Relaxed structures: Mg2Cu3S4Te

A uniaxial stress strained Mg2Cu3S4Te along [0001]. Positive strain is tensile. Indices refer to the conventional cell of the ordered crystal (R3m). The atoms and the rest of the lattice relaxed, so that the only stress is the imposed one.

Mg2Cu3S4Te (R3m), relaxed in LDA (CP2K):
{"group": "R3m", "cell": {"a": 3.784, "c": 48.756}, "sites": [["Cu", "3a", 0, 0, 0.4658], ["Cu", "3a", 0, 0, 0.7408], ["Cu", "3a", 0, 0, 0.8584], ["Mg", "3a", 0, 0, 0.0147], ["Mg", "3a", 0, 0, 0.256], ["S", "3a", 0, 0, 0.0631], ["S", "3a", 0, 0, 0.5114], ["S", "3a", 0, 0, 0.7867], ["S", "3a", 0, 0, 0.905], ["Te", "3a", 0, 0, 0.3148]]}

Mg2Cu3S4Te (R3m), -3% uniaxial strain along [0001], relaxed in r2SCAN (our DFT code):
{"group": "R3m", "cell": {"a": 3.876, "c": 47.71}, "sites": [["Cu", "3a", 0, 0, 0.1413], ["Cu", "3a", 0, 0, 0.26], ["Cu", "3a", 0, 0, 0.5343], ["Mg", "3a", 0, 0, 0.7444], ["Mg", "3a", 0, 0, 0.9867], ["S", "3a", 0, 0, 0.0932], ["S", "3a", 0, 0, 0.2129], ["S", "3a", 0, 0, 0.4876], ["S", "3a", 0, 0, 0.9375], ["Te", "3a", 0, 0, 0.6854]]}

Mg2Cu3S4Te (R3m), -3% uniaxial strain along [0001], relaxed in PBEsol (our DFT code):
{"group": "R3m", "cell": {"a": 3.831, "c": 47.659}, "sites": [["Cu", "3a", 0, 0, 0.4655], ["Cu", "3a", 0, 0, 0.7401], ["Cu", "3a", 0, 0, 0.8583], ["Mg", "3a", 0, 0, 0.0143], ["Mg", "3a", 0, 0, 0.2556], ["S", "3a", 0, 0, 0.0634], ["S", "3a", 0, 0, 0.512], ["S", "3a", 0, 0, 0.787], ["S", "3a", 0, 0, 0.9059], ["Te", "3a", 0, 0, 0.3144]]}

Mg2Cu3S4Te (R3m), -3% uniaxial strain along [0001], relaxed in HSE06 (our DFT code):
{"group": "R3m", "cell": {"a": 3.895, "c": 47.81}, "sites": [["Cu", "3a", 0, 0, 0.1418], ["Cu", "3a", 0, 0, 0.26], ["Cu", "3a", 0, 0, 0.5347], ["Mg", "3a", 0, 0, 0.7449], ["Mg", "3a", 0, 0, 0.9859], ["S", "3a", 0, 0, 0.0929], ["S", "3a", 0, 0, 0.2126], ["S", "3a", 0, 0, 0.4883], ["S", "3a", 0, 0, 0.937], ["Te", "3a", 0, 0, 0.6852]]}

Mg2Cu3S4Te (R3m), -3% uniaxial strain along [0001], relaxed in LDA (CP2K):
{"group": "R3m", "cell": {"a": 3.822, "c": 47.295}, "sites": [["Cu", "3a", 0, 0, 0.4654], ["Cu", "3a", 0, 0, 0.7402], ["Cu", "3a", 0, 0, 0.8578], ["Mg", "3a", 0, 0, 0.0143], ["Mg", "3a", 0, 0, 0.2555], ["S", "3a", 0, 0, 0.0639], ["S", "3a", 0, 0, 0.5121], ["S", "3a", 0, 0, 0.7873], ["S", "3a", 0, 0, 0.9055], ["Te", "3a", 0, 0, 0.3148]]}

Mg2Cu3S4Te (R3m), -1.5% uniaxial strain along [0001], relaxed in r2SCAN (our DFT code):
{"group": "R3m", "cell": {"a": 3.857, "c": 48.448}, "sites": [["Cu", "3a", 0, 0, 0.4659], ["Cu", "3a", 0, 0, 0.7403], ["Cu", "3a", 0, 0, 0.8589], ["Mg", "3a", 0, 0, 0.0135], ["Mg", "3a", 0, 0, 0.2559], ["S", "3a", 0, 0, 0.0621], ["S", "3a", 0, 0, 0.5121], ["S", "3a", 0, 0, 0.7868], ["S", "3a", 0, 0, 0.9066], ["Te", "3a", 0, 0, 0.3146]]}

Mg2Cu3S4Te (R3m), -1.5% uniaxial strain along [0001], relaxed in PBEsol (our DFT code):
{"group": "R3m", "cell": {"a": 3.811, "c": 48.396}, "sites": [["Cu", "3a", 0, 0, 0.4658], ["Cu", "3a", 0, 0, 0.7404], ["Cu", "3a", 0, 0, 0.8586], ["Mg", "3a", 0, 0, 0.0145], ["Mg", "3a", 0, 0, 0.2559], ["S", "3a", 0, 0, 0.063], ["S", "3a", 0, 0, 0.5116], ["S", "3a", 0, 0, 0.7868], ["S", "3a", 0, 0, 0.9056], ["Te", "3a", 0, 0, 0.3144]]}

Mg2Cu3S4Te (R3m), -1.5% uniaxial strain along [0001], relaxed in HSE06 (our DFT code):
{"group": "R3m", "cell": {"a": 3.875, "c": 48.549}, "sites": [["Cu", "3a", 0, 0, 0.4656], ["Cu", "3a", 0, 0, 0.7402], ["Cu", "3a", 0, 0, 0.8586], ["Mg", "3a", 0, 0, 0.0142], ["Mg", "3a", 0, 0, 0.2554], ["S", "3a", 0, 0, 0.0626], ["S", "3a", 0, 0, 0.5114], ["S", "3a", 0, 0, 0.787], ["S", "3a", 0, 0, 0.9069], ["Te", "3a", 0, 0, 0.3148]]}

Mg2Cu3S4Te (R3m), -1.5% uniaxial strain along [0001], relaxed in LDA (CP2K):
{"group": "R3m", "cell": {"a": 3.802, "c": 48.026}, "sites": [["Cu", "3a", 0, 0, 0.1419], ["Cu", "3a", 0, 0, 0.2595], ["Cu", "3a", 0, 0, 0.5345], ["Mg", "3a", 0, 0, 0.7441], ["Mg", "3a", 0, 0, 0.9854], ["S", "3a", 0, 0, 0.0947], ["S", "3a", 0, 0, 0.2131], ["S", "3a", 0, 0, 0.4884], ["S", "3a", 0, 0, 0.9365], ["Te", "3a", 0, 0, 0.6852]]}

Mg2Cu3S4Te (R3m), +1.5% uniaxial strain along [0001], relaxed in r2SCAN (our DFT code):
{"group": "R3m", "cell": {"a": 3.823, "c": 49.923}, "sites": [["Cu", "3a", 0, 0, 0.4664], ["Cu", "3a", 0, 0, 0.7408], ["Cu", "3a", 0, 0, 0.8592], ["Mg", "3a", 0, 0, 0.014], ["Mg", "3a", 0, 0, 0.2561], ["S", "3a", 0, 0, 0.0615], ["S", "3a", 0, 0, 0.5116], ["S", "3a", 0, 0, 0.7863], ["S", "3a", 0, 0, 0.9061], ["Te", "3a", 0, 0, 0.3147]]}

Mg2Cu3S4Te (R3m), +1.5% uniaxial strain along [0001], relaxed in PBEsol (our DFT code):
{"group": "R3m", "cell": {"a": 3.776, "c": 49.87}, "sites": [["Cu", "3a", 0, 0, 0.1411], ["Cu", "3a", 0, 0, 0.2589], ["Cu", "3a", 0, 0, 0.5337], ["Mg", "3a", 0, 0, 0.7439], ["Mg", "3a", 0, 0, 0.985], ["S", "3a", 0, 0, 0.095], ["S", "3a", 0, 0, 0.2137], ["S", "3a", 0, 0, 0.4888], ["S", "3a", 0, 0, 0.9376], ["Te", "3a", 0, 0, 0.6855]]}

Mg2Cu3S4Te (R3m), +1.5% uniaxial strain along [0001], relaxed in HSE06 (our DFT code):
{"group": "R3m", "cell": {"a": 3.837, "c": 50.028}, "sites": [["Cu", "3a", 0, 0, 0.4663], ["Cu", "3a", 0, 0, 0.7406], ["Cu", "3a", 0, 0, 0.8589], ["Mg", "3a", 0, 0, 0.0146], ["Mg", "3a", 0, 0, 0.2557], ["S", "3a", 0, 0, 0.0617], ["S", "3a", 0, 0, 0.5111], ["S", "3a", 0, 0, 0.7863], ["S", "3a", 0, 0, 0.9065], ["Te", "3a", 0, 0, 0.3149]]}

Mg2Cu3S4Te (R3m), +1.5% uniaxial strain along [0001], relaxed in LDA (CP2K):
{"group": "R3m", "cell": {"a": 3.768, "c": 49.489}, "sites": [["Cu", "3a", 0, 0, 0.4661], ["Cu", "3a", 0, 0, 0.7411], ["Cu", "3a", 0, 0, 0.8585], ["Mg", "3a", 0, 0, 0.0149], ["Mg", "3a", 0, 0, 0.2561], ["S", "3a", 0, 0, 0.0628], ["S", "3a", 0, 0, 0.5111], ["S", "3a", 0, 0, 0.7865], ["S", "3a", 0, 0, 0.9047], ["Te", "3a", 0, 0, 0.3148]]}

Mg2Cu3S4Te (R3m), +3% uniaxial strain along [0001], relaxed in r2SCAN (our DFT code):
{"group": "R3m", "cell": {"a": 3.808, "c": 50.661}, "sites": [["Cu", "3a", 0, 0, 0.4666], ["Cu", "3a", 0, 0, 0.7411], ["Cu", "3a", 0, 0, 0.8591], ["Mg", "3a", 0, 0, 0.0143], ["Mg", "3a", 0, 0, 0.2561], ["S", "3a", 0, 0, 0.0613], ["S", "3a", 0, 0, 0.5113], ["S", "3a", 0, 0, 0.7861], ["S", "3a", 0, 0, 0.9058], ["Te", "3a", 0, 0, 0.3148]]}

Mg2Cu3S4Te (R3m), +3% uniaxial strain along [0001], relaxed in PBEsol (our DFT code):
{"group": "R3m", "cell": {"a": 3.761, "c": 50.607}, "sites": [["Cu", "3a", 0, 0, 0.1411], ["Cu", "3a", 0, 0, 0.2586], ["Cu", "3a", 0, 0, 0.5334], ["Mg", "3a", 0, 0, 0.744], ["Mg", "3a", 0, 0, 0.9847], ["S", "3a", 0, 0, 0.0954], ["S", "3a", 0, 0, 0.2138], ["S", "3a", 0, 0, 0.4891], ["S", "3a", 0, 0, 0.9378], ["Te", "3a", 0, 0, 0.6854]]}

Mg2Cu3S4Te (R3m), +3% uniaxial strain along [0001], relaxed in HSE06 (our DFT code):
{"group": "R3m", "cell": {"a": 3.821, "c": 50.767}, "sites": [["Cu", "3a", 0, 0, 0.4666], ["Cu", "3a", 0, 0, 0.7409], ["Cu", "3a", 0, 0, 0.8589], ["Mg", "3a", 0, 0, 0.0149], ["Mg", "3a", 0, 0, 0.2557], ["S", "3a", 0, 0, 0.0614], ["S", "3a", 0, 0, 0.511], ["S", "3a", 0, 0, 0.7861], ["S", "3a", 0, 0, 0.9062], ["Te", "3a", 0, 0, 0.315]]}

Mg2Cu3S4Te (R3m), +3% uniaxial strain along [0001], relaxed in LDA (CP2K):
{"group": "R3m", "cell": {"a": 3.753, "c": 50.22}, "sites": [["Cu", "3a", 0, 0, 0.4663], ["Cu", "3a", 0, 0, 0.7416], ["Cu", "3a", 0, 0, 0.8584], ["Mg", "3a", 0, 0, 0.0155], ["Mg", "3a", 0, 0, 0.2557], ["S", "3a", 0, 0, 0.0628], ["S", "3a", 0, 0, 0.5108], ["S", "3a", 0, 0, 0.7864], ["S", "3a", 0, 0, 0.9042], ["Te", "3a", 0, 0, 0.315]]}

Mg2Cu3S4Te (R3m), +3% uniaxial strain along [0001], other dimensions held, relaxed in r2SCAN (our DFT code):
{"group": "R3m", "cell": {"a": 3.839, "c": 50.661}, "sites": [["Cu", "3a", 0, 0, 0.4666], ["Cu", "3a", 0, 0, 0.7411], ["Cu", "3a", 0, 0, 0.8589], ["Mg", "3a", 0, 0, 0.0143], ["Mg", "3a", 0, 0, 0.2558], ["S", "3a", 0, 0, 0.0615], ["S", "3a", 0, 0, 0.5114], ["S", "3a", 0, 0, 0.7862], ["S", "3a", 0, 0, 0.9058], ["Te", "3a", 0, 0, 0.315]]}

Mg2Cu3S4Te (R3m), +3% uniaxial strain along [0001], other dimensions held, relaxed in PBEsol (our DFT code):
{"group": "R3m", "cell": {"a": 3.793, "c": 50.607}, "sites": [["Cu", "3a", 0, 0, 0.4665], ["Cu", "3a", 0, 0, 0.7414], ["Cu", "3a", 0, 0, 0.8586], ["Mg", "3a", 0, 0, 0.0153], ["Mg", "3a", 0, 0, 0.2556], ["S", "3a", 0, 0, 0.0624], ["S", "3a", 0, 0, 0.511], ["S", "3a", 0, 0, 0.7863], ["S", "3a", 0, 0, 0.9047], ["Te", "3a", 0, 0, 0.3148]]}

Mg2Cu3S4Te (R3m), +3% uniaxial strain along [0001], other dimensions held, relaxed in HSE06 (our DFT code):
{"group": "R3m", "cell": {"a": 3.855, "c": 50.767}, "sites": [["Cu", "3a", 0, 0, 0.4665], ["Cu", "3a", 0, 0, 0.7409], ["Cu", "3a", 0, 0, 0.8586], ["Mg", "3a", 0, 0, 0.015], ["Mg", "3a", 0, 0, 0.2553], ["S", "3a", 0, 0, 0.0617], ["S", "3a", 0, 0, 0.5109], ["S", "3a", 0, 0, 0.7862], ["S", "3a", 0, 0, 0.9063], ["Te", "3a", 0, 0, 0.3153]]}

Mg2Cu3S4Te (R3m), +3% uniaxial strain along [0001], other dimensions held, relaxed in LDA (CP2K):
{"group": "R3m", "cell": {"a": 3.784, "c": 50.22}, "sites": [["Cu", "3a", 0, 0, 0.4662], ["Cu", "3a", 0, 0, 0.7416], ["Cu", "3a", 0, 0, 0.8582], ["Mg", "3a", 0, 0, 0.0155], ["Mg", "3a", 0, 0, 0.2555], ["S", "3a", 0, 0, 0.063], ["S", "3a", 0, 0, 0.5108], ["S", "3a", 0, 0, 0.7864], ["S", "3a", 0, 0, 0.9043], ["Te", "3a", 0, 0, 0.3152]]}
